Relaxed structures: Si5GeN8

One point defect at a time was put into Si5GeN8: Si vacancy (site 2 of 5); Si interstitial; F interstitial. The perfect cell has 28 atoms. Its lattice was held, and the atoms relaxed.

A neutral Si interstitial in Si5GeN8 (Pm), 28-atom cell, relaxed in r2SCAN (VASP):
29
Lattice="0 0 5.8667 7.6595 0.0057 0 -3.8248 6.6651 0" pbc="T T T"
Si 5.372 1.104 0.644
Si 2.265 1.591 0.736
N 3.887 2.146 0.708
N -1.097 2.439 0.739
N -1.399 6.546 0.741
Si 4.125 3.823 0.757
N 2.531 4.741 0.792
Si 3.439 6.556 1.334
N 5.286 0.185 2.195
N 1.428 2.116 2.188
Si -0.216 2.755 2.212
N 4.898 4.259 2.236
Ge -1.442 5.524 2.214
N 0.047 4.449 2.255
Si 1.615 5.079 2.291
Si 5.211 1.179 3.647
Si 2.211 1.602 3.67
N -1.01 2.193 3.681
N 3.826 2.207 3.655
Si 4.05 3.911 3.694
N 2.473 4.631 3.718
N -1.494 6.56 3.672
N 5.115 0.182 5.033
Si -0.194 2.728 5.145
N 0.088 4.423 5.143
Si 1.64 5.151 5.138
Ge -1.365 5.522 5.136
N 1.408 2.049 5.156
N 4.828 4.408 5.156

A neutral Si interstitial in Si5GeN8 (Pm), 28-atom cell, relaxed in PBEsol (VASP):
29
Lattice="0 0 5.877 7.6782 0.0079 0 -3.8323 6.6801 0" pbc="T T T"
Si 5.374 1.098 0.645
Si 2.265 1.608 0.738
N 3.897 2.149 0.709
N -1.117 2.442 0.745
N -1.416 6.569 0.742
Si 4.151 3.832 0.759
N 2.55 4.743 0.792
Si 3.483 6.58 1.323
N 5.304 0.178 2.194
N 1.423 2.131 2.192
Si -0.234 2.761 2.22
N 4.929 4.27 2.242
Ge -1.438 5.546 2.219
N 0.046 4.461 2.26
Si 1.627 5.082 2.29
Si 5.216 1.171 3.651
Si 2.212 1.618 3.677
N -1.022 2.19 3.692
N 3.835 2.215 3.66
Si 4.073 3.922 3.701
N 2.491 4.643 3.722
N -1.5 6.583 3.678
N 5.11 0.171 5.043
Ge -1.358 5.545 5.143
N 1.406 2.066 5.166
Si -0.208 2.733 5.158
N 0.087 4.432 5.156
N 4.856 4.424 5.166
Si 1.652 5.153 5.15
